Relaxed structures: K2Si4O9

A uniaxial stress strained K2Si4O9 along [100]. Positive strain is tensile. Indices refer to the conventional cell of the ordered crystal (P-1). The atoms and the rest of the lattice relaxed, so that the only stress is the imposed one.

K2Si4O9 (P-1), relaxed in PBEsol (VASP):
{"group": "P-1", "cell": {"a": 4.968, "b": 8.397, "c": 12.263, "alpha": 70.37, "beta": 89.9, "gamma": 88.58}, "sites": [["K", "2i", 0.2345, 0.9327, 0.1339], ["K", "2i", 0.2532, 0.3979, 0.6592], ["O", "2i", 0.0935, 0.7501, 0.5644], ["O", "2i", 0.1053, 0.4955, 0.8608], ["O", "2i", 0.223, 0.0212, 0.3853], ["O", "2i", 0.234, 0.7172, 0.3576], ["O", "2i", 0.2463, 0.3048, 0.0772], ["O", "2i", 0.2508, 0.1648, 0.9086], ["O", "2i", 0.2908, 0.3474, 0.281], ["O", "2i", 0.3933, 0.6038, 0.0915], ["O", "2i", 0.4091, 0.214, 0.5045], ["Si", "2i", 0.208, 0.44, 0.1458], ["Si", "2i", 0.2097, 0.2044, 0.4023], ["Si", "2i", 0.2779, 0.8155, 0.445], ["Si", "2i", 0.295, 0.3307, 0.9384]]}

K2Si4O9 (P-1), -0.8% uniaxial strain along [100], relaxed in PBEsol (VASP):
{"group": "P-1", "cell": {"a": 4.928, "b": 8.418, "c": 12.255, "alpha": 70.27, "beta": 89.91, "gamma": 88.62}, "sites": [["K", "2i", 0.2342, 0.9335, 0.1348], ["K", "2i", 0.2534, 0.4003, 0.6586], ["O", "2i", 0.1003, 0.7534, 0.5661], ["O", "2i", 0.1104, 0.4974, 0.8606], ["O", "2i", 0.2241, 0.0215, 0.3828], ["O", "2i", 0.234, 0.7158, 0.3595], ["O", "2i", 0.2466, 0.3046, 0.0776], ["O", "2i", 0.2505, 0.1659, 0.9086], ["O", "2i", 0.2906, 0.3481, 0.2813], ["O", "2i", 0.388, 0.6051, 0.0905], ["O", "2i", 0.4025, 0.2109, 0.5061], ["Si", "2i", 0.206, 0.4397, 0.1458], ["Si", "2i", 0.207, 0.2031, 0.4016], ["Si", "2i", 0.2807, 0.8165, 0.4449], ["Si", "2i", 0.2969, 0.3308, 0.9387]]}

K2Si4O9 (P-1), -1.6% uniaxial strain along [100], relaxed in PBEsol (VASP):
{"group": "P-1", "cell": {"a": 4.888, "b": 8.437, "c": 12.25, "alpha": 70.17, "beta": 89.91, "gamma": 88.64}, "sites": [["K", "2i", 0.2336, 0.9344, 0.1356], ["K", "2i", 0.2538, 0.4025, 0.6582], ["O", "2i", 0.1067, 0.7564, 0.5675], ["O", "2i", 0.1162, 0.4995, 0.8604], ["O", "2i", 0.2261, 0.022, 0.381], ["O", "2i", 0.2337, 0.7149, 0.3609], ["O", "2i", 0.2471, 0.3044, 0.078], ["O", "2i", 0.2505, 0.1669, 0.9085], ["O", "2i", 0.29, 0.349, 0.2815], ["O", "2i", 0.3821, 0.6066, 0.0895], ["O", "2i", 0.3962, 0.2089, 0.5074], ["Si", "2i", 0.2035, 0.4394, 0.1458], ["Si", "2i", 0.2047, 0.2022, 0.401], ["Si", "2i", 0.2835, 0.8175, 0.4448], ["Si", "2i", 0.2994, 0.331, 0.939]]}

K2Si4O9 (P-1), -2.4% uniaxial strain along [100], relaxed in PBEsol (VASP):
{"group": "P-1", "cell": {"a": 4.849, "b": 8.456, "c": 12.24, "alpha": 70.12, "beta": 89.9, "gamma": 88.71}, "sites": [["K", "2i", 0.2334, 0.9354, 0.1366], ["K", "2i", 0.2542, 0.4054, 0.6573], ["O", "2i", 0.113, 0.7607, 0.5688], ["O", "2i", 0.1217, 0.5012, 0.86], ["O", "2i", 0.2291, 0.0224, 0.3784], ["O", "2i", 0.2336, 0.7134, 0.3628], ["O", "2i", 0.2469, 0.3044, 0.0783], ["O", "2i", 0.2504, 0.1678, 0.9084], ["O", "2i", 0.2891, 0.3498, 0.2817], ["O", "2i", 0.3767, 0.6079, 0.0886], ["O", "2i", 0.3898, 0.2065, 0.5087], ["Si", "2i", 0.201, 0.4392, 0.1459], ["Si", "2i", 0.2027, 0.2009, 0.4003], ["Si", "2i", 0.2864, 0.8186, 0.4447], ["Si", "2i", 0.3013, 0.3311, 0.9392]]}

K2Si4O9 (P-1), -2.4% uniaxial strain along [100], other dimensions held, relaxed in PBEsol (VASP):
{"group": "P-1", "cell": {"a": 4.849, "b": 8.397, "c": 12.263, "alpha": 70.38, "beta": 89.9, "gamma": 88.62}, "sites": [["K", "2i", 0.2332, 0.9357, 0.1375], ["K", "2i", 0.2547, 0.4062, 0.6578], ["O", "2i", 0.113, 0.7604, 0.5689], ["O", "2i", 0.1223, 0.5014, 0.8609], ["O", "2i", 0.2308, 0.0216, 0.3787], ["O", "2i", 0.2332, 0.7106, 0.3636], ["O", "2i", 0.2495, 0.3036, 0.078], ["O", "2i", 0.2502, 0.166, 0.9082], ["O", "2i", 0.2876, 0.3501, 0.2812], ["O", "2i", 0.376, 0.609, 0.0891], ["O", "2i", 0.3902, 0.2091, 0.5077], ["Si", "2i", 0.2011, 0.4393, 0.1457], ["Si", "2i", 0.2029, 0.2017, 0.4], ["Si", "2i", 0.2865, 0.8168, 0.4452], ["Si", "2i", 0.3021, 0.3301, 0.9392]]}
